Relaxed structures: In2BPAs2

One point defect at a time was put into In2BPAs2: B vacancy; As-on-P antisite; P interstitial. The perfect cell has 30 atoms. Its lattice was held, and the atoms relaxed.

In2BPAs2 (Imm2), relaxed in LDA (CP2K):
{"group": "Imm2", "cell": {"a": 3.789, "b": 3.867, "c": 17.462}, "sites": [["As", "2a", 0, 0, 0.6679], ["As", "2a", 0, 0, 0.9742], ["B", "2b", 0, 0.5, 0.9129], ["In", "2b", 0, 0.5, 0.2653], ["In", "2b", 0, 0.5, 0.5734], ["P", "2a", 0, 0, 0.3563]]}

A neutral B vacancy in In2BPAs2 (Imm2), 30-atom cell, relaxed in r2SCAN (our DFT code):
29
Lattice="7.701 -3.8984 0 -3.8505 -7.7968 0 5.7757 1.9492 -8.8287" pbc="T T T"
As 9.677 -5.95 -8.396
As 1.925 -5.848 -8.382
As 5.725 -1.847 -8.396
As 5.772 -5.632 -8.264
As 9.63 -2.165 -8.264
B 9.563 -4.04 -7.342
B 5.839 -3.757 -7.342
B 2.222 -3.918 -7.228
B 5.479 0.019 -7.228
P 3.348 -7.79 -6.308
P 8.203 -7.803 -6.308
P 4.048 -3.868 -6.284
P 7.701 -3.898 -6.315
P 3.653 -0.031 -6.284
In 3.792 -5.878 -4.744
In 7.814 -5.889 -4.737
In 0.059 -5.817 -4.744
In 7.588 -1.908 -4.737
In 3.85 -1.949 -4.629
As 5.747 -9.728 -3.096
As 5.805 -5.865 -3.096
As 1.925 -5.848 -2.93
As 5.753 -1.98 -2.87
As 1.948 -1.919 -2.87
In 5.776 -7.797 -1.401
In -1.845 -7.698 -1.277
In 5.695 -3.997 -1.277
In 1.865 -7.785 -1.23
In 1.985 -3.91 -1.23

A neutral B vacancy in In2BPAs2 (Imm2), 30-atom cell, relaxed in PBEsol (our DFT code):
29
Lattice="7.6259 -3.8855 0 -3.8129 -7.7711 0 5.7194 1.9428 -8.7903" pbc="T T T"
As 9.591 -5.933 -8.348
As 1.906 -5.828 -8.327
As 5.661 -1.838 -8.348
As 5.714 -5.637 -8.164
As 9.538 -2.134 -8.164
B 9.461 -4.038 -7.301
B 5.791 -3.733 -7.301
B 2.214 -3.906 -7.204
B 5.412 0.021 -7.204
P 3.353 -7.765 -6.35
P 8.086 -7.777 -6.35
P 4.016 -3.855 -6.261
P 7.626 -3.886 -6.296
P 3.61 -0.03 -6.261
In 3.746 -5.879 -4.743
In 7.742 -5.888 -4.738
In 0.067 -5.778 -4.743
In 7.51 -1.883 -4.738
In 3.813 -1.943 -4.611
As 5.693 -9.711 -3.084
As 5.746 -5.831 -3.084
As 1.906 -5.828 -2.909
As 5.707 -1.97 -2.848
As 1.919 -1.916 -2.848
In 5.719 -7.771 -1.41
In -1.808 -7.673 -1.257
In 5.62 -3.983 -1.257
In 1.829 -7.757 -1.209
In 1.984 -3.9 -1.209

A neutral B vacancy in In2BPAs2 (Imm2), 30-atom cell, relaxed in LDA (CP2K):
29
Lattice="7.578 -3.8668 0 -3.789 -7.7335 0 5.6835 1.9334 -8.7311" pbc="T T T"
As 9.527 -5.893 -8.296
As 1.894 -5.8 -8.281
As 5.629 -1.841 -8.296
As 5.679 -5.628 -8.102
As 9.477 -2.105 -8.102
B 9.406 -4.006 -7.249
B 2.187 -3.883 -7.159
B 5.75 -3.728 -7.249
B 5.391 0.016 -7.159
P 3.346 -7.73 -6.31
P 8.021 -7.737 -6.31
P 7.578 -3.867 -6.249
P 3.98 -3.838 -6.219
P 3.598 -0.029 -6.219
In 3.725 -5.851 -4.713
In 7.691 -5.859 -4.704
In 0.064 -5.749 -4.713
In 7.465 -1.874 -4.704
In 3.789 -1.933 -4.583
As 5.658 -9.664 -3.06
As 5.709 -5.804 -3.06
As 1.894 -5.8 -2.891
As 5.67 -1.96 -2.831
As 1.908 -1.907 -2.831
In 5.683 -7.734 -1.397
In 1.814 -7.719 -1.201
In -1.793 -7.639 -1.247
In 5.582 -3.961 -1.247
In 1.975 -3.881 -1.201

A neutral As-on-P antisite in In2BPAs2 (Imm2), 30-atom cell, relaxed in r2SCAN (our DFT code):
30
Lattice="7.701 -3.8984 0 -3.8505 -7.7968 0 5.7757 1.9492 -8.8287" pbc="T T T"
As 9.652 -5.854 -8.4
As 1.936 -5.847 -8.406
As 5.765 -5.848 -8.406
As 5.776 -1.949 -8.402
As 9.601 -1.943 -8.4
B 5.654 -7.793 -7.328
B 9.747 -7.8 -7.328
B 5.792 -3.901 -7.298
B 9.626 -3.898 -7.293
B 5.759 0.003 -7.298
P 3.801 -7.787 -6.283
As 7.701 -7.797 -6.25
P 3.9 -3.909 -6.283
P 7.713 -3.889 -6.278
P 3.838 -0.01 -6.278
In 3.85 -5.848 -4.663
In 3.85 -1.96 -4.681
In 7.701 -1.938 -4.681
In -0.001 -5.902 -4.621
In 7.702 -5.793 -4.621
As 5.754 -9.741 -2.962
As 1.947 -1.954 -2.962
As 5.776 -1.949 -2.985
As 1.937 -5.88 -2.949
As 5.764 -5.815 -2.949
In -1.925 -7.797 -1.311
In 1.938 -7.83 -1.281
In 5.786 -7.78 -1.311
In 1.915 -3.915 -1.311
In 5.763 -3.866 -1.281

A neutral As-on-P antisite in In2BPAs2 (Imm2), 30-atom cell, relaxed in PBEsol (our DFT code):
30
Lattice="7.6259 -3.8855 0 -3.8129 -7.7711 0 5.7194 1.9428 -8.7903" pbc="T T T"
As 1.917 -5.828 -8.346
As 5.709 -5.829 -8.346
As 9.561 -5.835 -8.34
As 5.719 -1.943 -8.341
As 9.504 -1.936 -8.34
B 5.594 -7.767 -7.292
B 9.658 -7.775 -7.292
B 5.742 -3.889 -7.262
B 9.532 -3.886 -7.259
B 5.697 0.003 -7.262
P 3.758 -7.759 -6.272
P 3.868 -3.898 -6.272
P 7.64 -3.876 -6.27
P 3.798 -0.01 -6.27
As 7.626 -7.771 -6.244
In 3.813 -5.828 -4.656
In 3.812 -1.955 -4.679
In 7.627 -1.931 -4.679
In -0.002 -5.886 -4.615
In 7.627 -5.771 -4.615
As 5.719 -1.943 -2.974
As 5.695 -9.708 -2.948
As 1.918 -5.866 -2.933
As 5.708 -5.791 -2.933
As 1.931 -1.949 -2.948
In -1.906 -7.771 -1.301
In 1.921 -7.809 -1.269
In 5.732 -7.753 -1.303
In 1.894 -3.904 -1.303
In 5.705 -3.848 -1.269

A neutral As-on-P antisite in In2BPAs2 (Imm2), 30-atom cell, relaxed in LDA (CP2K):
30
Lattice="7.578 -3.8668 0 -3.789 -7.7335 0 5.6835 1.9334 -8.7311" pbc="T T T"
As 1.906 -5.799 -8.29
As 5.672 -5.802 -8.29
As 9.501 -5.808 -8.284
As 5.683 -1.933 -8.285
As 9.444 -1.926 -8.284
B 5.552 -7.73 -7.243
B 9.604 -7.737 -7.243
B 5.707 -3.87 -7.211
B 9.472 -3.867 -7.207
B 5.66 0.003 -7.211
P 3.732 -7.722 -6.228
As 7.578 -7.734 -6.206
P 3.846 -3.879 -6.228
P 7.593 -3.857 -6.227
P 3.774 -0.01 -6.227
In -0.002 -5.854 -4.588
In 3.789 -5.8 -4.624
In 7.58 -5.746 -4.588
In 3.788 -1.945 -4.647
In 7.579 -1.922 -4.647
As 5.683 -1.933 -2.952
As 5.661 -9.661 -2.927
As 1.904 -5.838 -2.912
As 5.674 -5.762 -2.912
As 1.917 -1.939 -2.927
In 1.909 -7.771 -1.26
In -1.895 -7.734 -1.293
In 5.696 -7.715 -1.295
In 1.882 -3.885 -1.295
In 5.669 -3.829 -1.26

A neutral P interstitial in In2BPAs2 (Imm2), 30-atom cell, relaxed in r2SCAN (our DFT code):
31
Lattice="7.701 -3.8984 0 -3.8505 -7.7968 0 5.7757 1.9492 -8.8287" pbc="T T T"
As 5.569 1.49 -8.471
As 9.767 -5.512 -8.36
As 5.772 -2.031 -8.44
As 9.565 -1.863 -8.404
As 5.745 -5.853 -8.335
B 5.461 -7.811 -7.276
B 6.001 -3.85 -7.293
B 9.673 -3.711 -7.26
B 5.657 -0.227 -7.29
B 2.609 -3.192 -7.189
P 1.456 -4.605 -6.776
P 3.622 -7.836 -6.293
P 7.819 -3.854 -6.284
P 4.263 -3.711 -6.295
P 3.793 0.025 -6.212
P 7.089 -7.924 -6.104
In 3.557 -5.737 -4.893
In 7.647 -5.837 -4.738
In 3.796 -1.887 -4.58
In 7.61 -1.941 -4.631
In -0.184 -5.949 -4.449
As 5.579 -5.847 -3.196
As 1.813 -1.936 -2.962
As 1.878 -5.907 -2.917
As 5.736 -1.91 -2.878
As 5.565 -9.769 -2.8
In 5.805 -7.658 -1.384
In 5.619 -3.996 -1.418
In 1.903 -3.906 -1.338
In -1.989 -7.818 -1.182
In 1.972 -7.828 -1.147

A neutral P interstitial in In2BPAs2 (Imm2), 30-atom cell, relaxed in PBEsol (our DFT code):
31
Lattice="7.6259 -3.8855 0 -3.8129 -7.7711 0 5.7194 1.9428 -8.7903" pbc="T T T"
As 5.722 -2.037 -8.389
As 9.497 -1.842 -8.355
As 5.511 1.477 -8.426
As 5.713 -5.837 -8.269
As 9.698 -5.477 -8.318
B 5.978 -3.854 -7.266
B 5.398 -7.782 -7.239
B 9.598 -3.68 -7.228
B 5.591 -0.238 -7.248
B 2.595 -3.162 -7.138
P 1.45 -4.593 -6.733
P 3.576 -7.816 -6.279
P 7.772 -3.842 -6.271
P 4.251 -3.705 -6.277
P 3.764 0.033 -6.195
P 7.005 -7.912 -6.06
In 3.472 -5.713 -4.91
In 7.577 -5.821 -4.736
In 3.707 -1.89 -4.591
In 7.519 -1.941 -4.63
In -0.206 -5.943 -4.404
As 5.495 -5.829 -3.219
As 1.862 -5.898 -2.89
As 1.772 -1.914 -2.925
As 5.649 -1.899 -2.886
As 5.467 -9.732 -2.765
In 5.775 -7.608 -1.395
In 5.573 -3.988 -1.439
In 1.901 -3.892 -1.328
In -1.955 -7.781 -1.149
In 1.977 -7.822 -1.136

A neutral P interstitial in In2BPAs2 (Imm2), 30-atom cell, relaxed in LDA (CP2K):
31
Lattice="7.578 -3.8668 0 -3.789 -7.7335 0 5.6835 1.9334 -8.7311" pbc="T T T"
As 5.474 1.462 -8.375
As 9.634 -5.45 -8.262
As 5.684 -2.027 -8.336
As 9.432 -1.835 -8.298
As 5.672 -5.807 -8.215
B 5.364 -7.744 -7.188
B 5.936 -3.835 -7.216
B 9.535 -3.666 -7.176
B 5.556 -0.237 -7.201
B 2.582 -3.148 -7.096
P 1.447 -4.565 -6.69
P 3.552 -7.777 -6.237
P 7.72 -3.824 -6.228
P 4.225 -3.679 -6.232
P 3.739 0.031 -6.151
P 6.963 -7.869 -6.021
In 3.449 -5.681 -4.882
In 7.529 -5.791 -4.701
In 7.478 -1.93 -4.6
In 3.704 -1.877 -4.55
In -0.206 -5.911 -4.378
As 5.457 -5.801 -3.199
As 1.851 -5.874 -2.872
As 1.769 -1.908 -2.908
As 5.629 -1.893 -2.855
As 5.436 -9.684 -2.744
In 5.732 -7.57 -1.384
In 5.532 -3.975 -1.426
In 1.886 -3.877 -1.322
In 1.962 -7.781 -1.125
In -1.949 -7.749 -1.146
